Relaxed structures: Ge2SSe

In Ge2SSe, every Ge atom was replaced by Cd, Sn or Pb. Each began in the structure of Ge2SSe, and the atoms and the lattice relaxed within its symmetry.

Cd2SSe (C2/m), relaxed in PBEsol (GPAW):
{"group": "C2/m", "cell": {"a": 12.921, "b": 3.892, "c": 6.776, "beta": 100.3}, "sites": [["Cd", "2b", 0, 0.5, 0], ["Cd", "2c", 0, 0, 0.5], ["Cd", "4i", 0.2462, 0.5, 0.7662], ["S", "4i", 0.1253, 0, 0.8646], ["Se", "4i", 0.1255, 0.5, 0.3613]]}

Sn2SSe (C2/m), relaxed in PBEsol (GPAW):
{"group": "C2/m", "cell": {"a": 13.711, "b": 4.13, "c": 7.131, "beta": 99.83}, "sites": [["S", "4i", 0.1205, 0, 0.8736], ["Se", "4i", 0.1293, 0.5, 0.3757], ["Sn", "2b", 0, 0.5, 0], ["Sn", "2c", 0, 0, 0.5], ["Sn", "4i", 0.2455, 0.5, 0.7622]]}

Pb2SSe (C2/m), relaxed in PBEsol (GPAW):
{"group": "C2/m", "cell": {"a": 14.064, "b": 4.238, "c": 7.338, "beta": 99.99}, "sites": [["Pb", "2b", 0, 0.5, 0], ["Pb", "2c", 0, 0, 0.5], ["Pb", "4i", 0.2462, 0.5, 0.7618], ["S", "4i", 0.1214, 0, 0.8742], ["Se", "4i", 0.1288, 0.5, 0.3757]]}

Sn2SSe (C2/m), held on the lattice of Ge2SSe, relaxed in PBEsol (GPAW):
{"group": "C2/m", "cell": {"a": 12.777, "b": 3.852, "c": 6.665, "beta": 100.0}, "sites": [["S", "4i", 0.1174, 0, 0.8727], ["Se", "4i", 0.1318, 0.5, 0.3763], ["Sn", "2b", 0, 0.5, 0], ["Sn", "2c", 0, 0, 0.5], ["Sn", "4i", 0.2449, 0.5, 0.7686]]}
